Relaxed structures: CdZnTiSe4

In CdZnTiSe4, every Zn atom was replaced by Mg or Cu. Each began in the structure of CdZnTiSe4, and the atoms and the lattice relaxed within its symmetry.

CdZnTiSe4 (I-4), relaxed in r2SCAN (VASP):
{"group": "I-4", "cell": {"a": 5.799, "c": 11.136}, "sites": [["Cd", "2a", 0, 0, 0], ["Se", "8g", 0.2268, 0.2345, 0.3669], ["Ti", "2b", 0, 0, 0.5], ["Zn", "2d", 0, 0.5, 0.75]]}

CdZnTiSe4 (I-4), relaxed in PBEsol (VASP):
{"group": "I-4", "cell": {"a": 5.697, "c": 11.028}, "sites": [["Cd", "2a", 0, 0, 0], ["Se", "8g", 0.2204, 0.242, 0.3638], ["Ti", "2b", 0, 0, 0.5], ["Zn", "2d", 0, 0.5, 0.75]]}

CdZnTiSe4 (I-4), relaxed in SG4 (VASP):
{"group": "I-4", "cell": {"a": 5.686, "c": 11.004}, "sites": [["Cd", "2a", 0, 0, 0], ["Se", "8g", 0.2191, 0.2431, 0.3631], ["Ti", "2b", 0, 0, 0.5], ["Zn", "2d", 0, 0.5, 0.75]]}

CdMgTiSe4 (I-4), relaxed in PBEsol (VASP):
{"group": "I-4", "cell": {"a": 5.723, "c": 11.332}, "sites": [["Cd", "2a", 0, 0, 0], ["Mg", "2d", 0, 0.5, 0.75], ["Se", "8g", 0.2093, 0.2518, 0.3689], ["Ti", "2b", 0, 0, 0.5]]}

CdMgTiSe4 (I-4), relaxed in SG4 (VASP):
{"group": "I-4", "cell": {"a": 5.715, "c": 11.282}, "sites": [["Cd", "2a", 0, 0, 0], ["Mg", "2d", 0, 0.5, 0.75], ["Se", "8g", 0.208, 0.2529, 0.3681], ["Ti", "2b", 0, 0, 0.5]]}

CdCuTiSe4 (I-4), relaxed in PBEsol (VASP):
{"group": "I-4", "cell": {"a": 5.444, "c": 11.545}, "sites": [["Cd", "2a", 0, 0, 0], ["Cu", "2d", 0, 0.5, 0.75], ["Se", "8g", 0.2197, 0.2417, 0.361], ["Ti", "2b", 0, 0, 0.5]]}

CdCuTiSe4 (I-4), relaxed in SG4 (VASP):
{"group": "I-4", "cell": {"a": 5.403, "c": 11.575}, "sites": [["Cd", "2a", 0, 0, 0], ["Cu", "2d", 0, 0.5, 0.75], ["Se", "8g", 0.217, 0.2442, 0.3601], ["Ti", "2b", 0, 0, 0.5]]}
